Relaxed structures: Ba2PbO4

In Ba2PbO4, every Pb atom was replaced by Mn, Sn or Hf. Each began in the structure of Ba2PbO4, and the atoms and the lattice relaxed within its symmetry.

Ba2SnO4 (I4/mmm), relaxed in PBEsol (ABINIT):
{"group": "I4/mmm", "cell": {"a": 4.161, "c": 13.208}, "sites": [["Ba", "4e", 0, 0, 0.3543], ["O", "4c", 0, 0.5, 0], ["O", "4e", 0, 0, 0.157], ["Sn", "2a", 0, 0, 0]]}

Ba2HfO4 (I4/mmm), relaxed in PBEsol (ABINIT) (doubtful):
{"group": "I4/mmm", "cell": {"a": 4.139, "c": 13.38}, "sites": [["Ba", "4e", 0, 0, 0.3528], ["Hf", "2a", 0, 0, 0], ["O", "4c", 0, 0.5, 0], ["O", "4e", 0, 0, 0.1563]]}
